Relaxed structures: MnCuCo4Sn2

Biaxial strain was applied to MnCuCo4Sn2 in the (001) plane. Positive strain is tensile. The atoms and the rest of the lattice relaxed, so that the only stress is the imposed one.

MnCuCo4Sn2 (P4/mmm), spin-polarized, relaxed in PBEsol:
{"group": "P4/mmm", "cell": {"a": 3.917, "c": 13.292}, "sites": [["Co", "2e", 0, 0.5, 0.5], ["Co", "2f", 0, 0.5, 0], ["Co", "4i", 0, 0.5, 0.2525], ["Cu", "2g", 0, 0, 0.1247], ["Mn", "2g", 0, 0, 0.374], ["Sn", "2h", 0.5, 0.5, 0.1263], ["Sn", "2h", 0.5, 0.5, 0.3758]]}

MnCuCo4Sn2 (P4/mmm), spin-polarized, relaxed in r2SCAN (doubtful):
{"group": "P4/mmm", "cell": {"a": 4.114, "c": 12.559}, "sites": [["Co", "2e", 0, 0.5, 0.5], ["Co", "2f", 0, 0.5, 0], ["Co", "4i", 0, 0.5, 0.249], ["Cu", "2g", 0, 0, 0.1281], ["Mn", "2g", 0, 0, 0.3753], ["Sn", "2h", 0.5, 0.5, 0.1251], ["Sn", "2h", 0.5, 0.5, 0.3754]]}

MnCuCo4Sn2 (P4/mmm), spin-polarized, relaxed in HISS (doubtful):
{"group": "P4/mmm", "cell": {"a": 4.317, "c": 12.89}, "sites": [["Co", "2e", 0, 0.5, 0.5], ["Co", "2f", 0, 0.5, 0], ["Co", "4i", 0, 0.5, 0.2449], ["Cu", "2g", 0, 0, 0.1313], ["Mn", "2g", 0, 0, 0.3821], ["Sn", "2h", 0.5, 0.5, 0.1227], ["Sn", "2h", 0.5, 0.5, 0.3786]]}

MnCuCo4Sn2 (P4/mmm), -0.75% biaxial strain in the (001) plane, spin-polarized, relaxed in PBEsol:
{"group": "P4/mmm", "cell": {"a": 3.887, "c": 13.466}, "sites": [["Co", "2e", 0, 0.5, 0.5], ["Co", "2f", 0, 0.5, 0], ["Co", "4i", 0, 0.5, 0.2527], ["Cu", "2g", 0, 0, 0.1248], ["Mn", "2g", 0, 0, 0.3742], ["Sn", "2h", 0.5, 0.5, 0.1267], ["Sn", "2h", 0.5, 0.5, 0.376]]}

MnCuCo4Sn2 (P4/mmm), -0.75% biaxial strain in the (001) plane, spin-polarized, relaxed in r2SCAN (doubtful):
{"group": "P4/mmm", "cell": {"a": 4.083, "c": 12.693}, "sites": [["Co", "2e", 0, 0.5, 0.5], ["Co", "2f", 0, 0.5, 0], ["Co", "4i", 0, 0.5, 0.2495], ["Cu", "2g", 0, 0, 0.1282], ["Mn", "2g", 0, 0, 0.3755], ["Sn", "2h", 0.5, 0.5, 0.1253], ["Sn", "2h", 0.5, 0.5, 0.3755]]}

MnCuCo4Sn2 (P4/mmm), -0.75% biaxial strain in the (001) plane, spin-polarized, relaxed in HISS (doubtful):
{"group": "P4/mmm", "cell": {"a": 4.283, "c": 12.998}, "sites": [["Co", "2e", 0, 0.5, 0.5], ["Co", "2f", 0, 0.5, 0], ["Co", "4i", 0, 0.5, 0.2458], ["Cu", "2g", 0, 0, 0.1321], ["Mn", "2g", 0, 0, 0.3827], ["Sn", "2h", 0.5, 0.5, 0.1227], ["Sn", "2h", 0.5, 0.5, 0.3791]]}

MnCuCo4Sn2 (P4/mmm), +0.75% biaxial strain in the (001) plane, spin-polarized, relaxed in PBEsol:
{"group": "P4/mmm", "cell": {"a": 3.946, "c": 13.116}, "sites": [["Co", "2e", 0, 0.5, 0.5], ["Co", "2f", 0, 0.5, 0], ["Co", "4i", 0, 0.5, 0.2523], ["Cu", "2g", 0, 0, 0.1245], ["Mn", "2g", 0, 0, 0.3739], ["Sn", "2h", 0.5, 0.5, 0.126], ["Sn", "2h", 0.5, 0.5, 0.3756]]}

MnCuCo4Sn2 (P4/mmm), +0.75% biaxial strain in the (001) plane, spin-polarized, relaxed in r2SCAN (doubtful):
{"group": "P4/mmm", "cell": {"a": 4.144, "c": 12.44}, "sites": [["Co", "2e", 0, 0.5, 0.5], ["Co", "2f", 0, 0.5, 0], ["Co", "4i", 0, 0.5, 0.2485], ["Cu", "2g", 0, 0, 0.128], ["Mn", "2g", 0, 0, 0.3752], ["Sn", "2h", 0.5, 0.5, 0.1249], ["Sn", "2h", 0.5, 0.5, 0.3754]]}

MnCuCo4Sn2 (P4/mmm), +0.75% biaxial strain in the (001) plane, spin-polarized, relaxed in HISS (doubtful):
{"group": "P4/mmm", "cell": {"a": 4.348, "c": 12.783}, "sites": [["Co", "2e", 0, 0.5, 0.5], ["Co", "2f", 0, 0.5, 0], ["Co", "4i", 0, 0.5, 0.2442], ["Cu", "2g", 0, 0, 0.1309], ["Mn", "2g", 0, 0, 0.3816], ["Sn", "2h", 0.5, 0.5, 0.1227], ["Sn", "2h", 0.5, 0.5, 0.3783]]}

MnCuCo4Sn2 (P4/mmm), +0.75% biaxial strain in the (001) plane, spin-polarized, relaxed in HSE06 (doubtful):
{"group": "P4/mmm", "cell": {"a": 4.333, "c": 12.664}, "sites": [["Co", "2e", 0, 0.5, 0.5], ["Co", "2f", 0, 0.5, 0], ["Co", "4i", 0, 0.5, 0.2443], ["Cu", "2g", 0, 0, 0.1316], ["Mn", "2g", 0, 0, 0.381], ["Sn", "2h", 0.5, 0.5, 0.1223], ["Sn", "2h", 0.5, 0.5, 0.3778]]}

MnCuCo4Sn2 (P4/mmm), +1.5% biaxial strain in the (001) plane, spin-polarized, relaxed in PBEsol:
{"group": "P4/mmm", "cell": {"a": 3.975, "c": 12.946}, "sites": [["Co", "2e", 0, 0.5, 0.5], ["Co", "2f", 0, 0.5, 0], ["Co", "4i", 0, 0.5, 0.252], ["Cu", "2g", 0, 0, 0.1244], ["Mn", "2g", 0, 0, 0.3737], ["Sn", "2h", 0.5, 0.5, 0.1257], ["Sn", "2h", 0.5, 0.5, 0.3755]]}

MnCuCo4Sn2 (P4/mmm), +1.5% biaxial strain in the (001) plane, spin-polarized, relaxed in r2SCAN (doubtful):
{"group": "P4/mmm", "cell": {"a": 4.175, "c": 12.335}, "sites": [["Co", "2e", 0, 0.5, 0.5], ["Co", "2f", 0, 0.5, 0], ["Co", "4i", 0, 0.5, 0.248], ["Cu", "2g", 0, 0, 0.128], ["Mn", "2g", 0, 0, 0.3751], ["Sn", "2h", 0.5, 0.5, 0.1248], ["Sn", "2h", 0.5, 0.5, 0.3753]]}

MnCuCo4Sn2 (P4/mmm), +1.5% biaxial strain in the (001) plane, spin-polarized, relaxed in HISS (doubtful):
{"group": "P4/mmm", "cell": {"a": 4.38, "c": 12.652}, "sites": [["Co", "2e", 0, 0.5, 0.5], ["Co", "2f", 0, 0.5, 0], ["Co", "4i", 0, 0.5, 0.2434], ["Cu", "2g", 0, 0, 0.1301], ["Mn", "2g", 0, 0, 0.3809], ["Sn", "2h", 0.5, 0.5, 0.1229], ["Sn", "2h", 0.5, 0.5, 0.3779]]}

MnCuCo4Sn2 (P4/mmm), +1.5% biaxial strain in the (001) plane, spin-polarized, relaxed in HSE06 (doubtful):
{"group": "P4/mmm", "cell": {"a": 4.365, "c": 12.56}, "sites": [["Co", "2e", 0, 0.5, 0.5], ["Co", "2f", 0, 0.5, 0], ["Co", "4i", 0, 0.5, 0.2436], ["Cu", "2g", 0, 0, 0.1309], ["Mn", "2g", 0, 0, 0.3806], ["Sn", "2h", 0.5, 0.5, 0.1223], ["Sn", "2h", 0.5, 0.5, 0.3776]]}

MnCuCo4Sn2 (P4/mmm), +1.5% biaxial strain in the (001) plane, other dimensions held, spin-polarized, relaxed in PBEsol:
{"group": "P4/mmm", "cell": {"a": 3.975, "c": 13.292}, "sites": [["Co", "2e", 0, 0.5, 0.5], ["Co", "2f", 0, 0.5, 0], ["Co", "4i", 0, 0.5, 0.2526], ["Cu", "2g", 0, 0, 0.1249], ["Mn", "2g", 0, 0, 0.3741], ["Sn", "2h", 0.5, 0.5, 0.1264], ["Sn", "2h", 0.5, 0.5, 0.3758]]}

MnCuCo4Sn2 (P4/mmm), +1.5% biaxial strain in the (001) plane, other dimensions held, spin-polarized, relaxed in r2SCAN (doubtful):
{"group": "P4/mmm", "cell": {"a": 4.175, "c": 12.562}, "sites": [["Co", "2e", 0, 0.5, 0.5], ["Co", "2f", 0, 0.5, 0], ["Co", "4i", 0, 0.5, 0.2482], ["Cu", "2g", 0, 0, 0.129], ["Mn", "2g", 0, 0, 0.3757], ["Sn", "2h", 0.5, 0.5, 0.1248], ["Sn", "2h", 0.5, 0.5, 0.3755]]}

MnCuCo4Sn2 (P4/mmm), +1.5% biaxial strain in the (001) plane, other dimensions held, spin-polarized, relaxed in HISS (doubtful):
{"group": "P4/mmm", "cell": {"a": 4.38, "c": 12.897}, "sites": [["Co", "2e", 0, 0.5, 0.5], ["Co", "2f", 0, 0.5, 0], ["Co", "4i", 0, 0.5, 0.2407], ["Cu", "2g", 0, 0, 0.13], ["Mn", "2g", 0, 0, 0.3729], ["Sn", "2h", 0.5, 0.5, 0.1213], ["Sn", "2h", 0.5, 0.5, 0.373]]}

MnCuCo4Sn2 (P4/mmm), +1.5% biaxial strain in the (001) plane, other dimensions held, spin-polarized, relaxed in HSE06 (doubtful):
{"group": "P4/mmm", "cell": {"a": 4.365, "c": 12.767}, "sites": [["Co", "2e", 0, 0.5, 0.5], ["Co", "2f", 0, 0.5, 0], ["Co", "4i", 0, 0.5, 0.2445], ["Cu", "2g", 0, 0, 0.1322], ["Mn", "2g", 0, 0, 0.3817], ["Sn", "2h", 0.5, 0.5, 0.1227], ["Sn", "2h", 0.5, 0.5, 0.3782]]}
